Relaxed structures: CrS2

In CrS2, one S atom in 32 (site 1 of 2) was replaced by P or Cl. All runs used one cell of 48 atoms, in which the atoms and the lattice relaxed.

P substituting for S (site 1 of 2) in CrS2 (R3m), 1 in 32, relaxed in rVV10 (our DFT code):
{"group": "R3m", "cell": {"a": 12.353, "c": 18.042}, "sites": [["Cr", "3a", 0, 0, 0.7508], ["Cr", "9b", 0.0832, 0.1664, 0.4165], ["Cr", "9b", 0.1671, 0.3343, 0.0828], ["Cr", "9b", 0.1674, 0.0837, 0.0832], ["Cr", "18c", 0.0832, 0.4163, 0.4171], ["P", "3a", 0, 0, 0.9991], ["S", "3a", 0, 0, 0.1634], ["S", "9b", 0.0007, 0.5003, 0.1651], ["S", "9b", 0.0833, 0.1667, 0.6691], ["S", "9b", 0.0834, 0.1669, 0.832], ["S", "9b", 0.1661, 0.083, 0.3347], ["S", "9b", 0.1665, 0.0833, 0.4981], ["S", "9b", 0.1667, 0.3334, 0.3353], ["S", "18c", 0.0002, 0.2499, 0.0017], ["S", "18c", 0.0009, 0.2505, 0.1649]]}

P substituting for S (site 1 of 2) in CrS2 (R3m), 1 in 32, relaxed in r2SCAN+D3(BJ) (VASP):
{"group": "R3m", "cell": {"a": 12.159, "c": 17.898}, "sites": [["Cr", "3a", 0, 0, 0.5009], ["Cr", "9b", 0.0832, 0.1664, 0.1664], ["Cr", "9b", 0.1671, 0.3342, 0.8327], ["Cr", "9b", 0.1675, 0.0838, 0.8333], ["Cr", "18c", 0.0832, 0.4163, 0.1671], ["P", "3a", 0, 0, 0.75], ["S", "3a", 0, 0, 0.9128], ["S", "9b", 0.0007, 0.5003, 0.9144], ["S", "9b", 0.0833, 0.1666, 0.4197], ["S", "9b", 0.0835, 0.167, 0.5814], ["S", "9b", 0.1661, 0.083, 0.0852], ["S", "9b", 0.1665, 0.0833, 0.2475], ["S", "9b", 0.1667, 0.3334, 0.0859], ["S", "18c", 0.0002, 0.2499, 0.7522], ["S", "18c", 0.001, 0.2506, 0.9143]]}

Cl substituting for S (site 1 of 2) in CrS2 (R3m), 1 in 32, spin-polarized, relaxed in rVV10 (our DFT code):
{"group": "R3m", "cell": {"a": 12.373, "c": 18.196}, "sites": [["Cl", "3a", 0, 0, 0.9967], ["Cr", "3a", 0, 0, 0.75], ["Cr", "9b", 0.0832, 0.1663, 0.4172], ["Cr", "9b", 0.167, 0.3339, 0.0835], ["Cr", "9b", 0.1717, 0.0859, 0.0831], ["Cr", "18c", 0.084, 0.4166, 0.4167], ["S", "3a", 0, 0, 0.1612], ["S", "9b", 0.0005, 0.5003, 0.0026], ["S", "9b", 0.0831, 0.1663, 0.6692], ["S", "9b", 0.0833, 0.1665, 0.8309], ["S", "9b", 0.1662, 0.0831, 0.336], ["S", "9b", 0.1667, 0.3333, 0.498], ["S", "9b", 0.1667, 0.0833, 0.4982], ["S", "18c", 0, 0.252, 0.0025], ["S", "18c", 0.0832, 0.416, 0.8311]]}

Cl substituting for S (site 1 of 2) in CrS2 (R3m), 1 in 32, spin-polarized, relaxed in r2SCAN+D3(BJ) (VASP) (doubtful):
{"group": "R3m", "cell": {"a": 12.499, "c": 17.995}, "sites": [["Cl", "3a", 0, 0, 0.7449], ["Cr", "3a", 0, 0, 0.5005], ["Cr", "9b", 0.083, 0.1661, 0.167], ["Cr", "9b", 0.1672, 0.3344, 0.8333], ["Cr", "9b", 0.1702, 0.0851, 0.8332], ["Cr", "18c", 0.0009, 0.2518, 0.5002], ["S", "3a", 0, 0, 0.9117], ["S", "9b", 0.0848, 0.1695, 0.4201], ["S", "9b", 0.0852, 0.1703, 0.5806], ["S", "9b", 0.1678, 0.3355, 0.0873], ["S", "9b", 0.1678, 0.3356, 0.2471], ["S", "9b", 0.1687, 0.0843, 0.0859], ["S", "9b", 0.169, 0.0845, 0.2479], ["S", "18c", 0.0003, 0.2519, 0.7526], ["S", "18c", 0.0006, 0.2501, 0.9141]]}
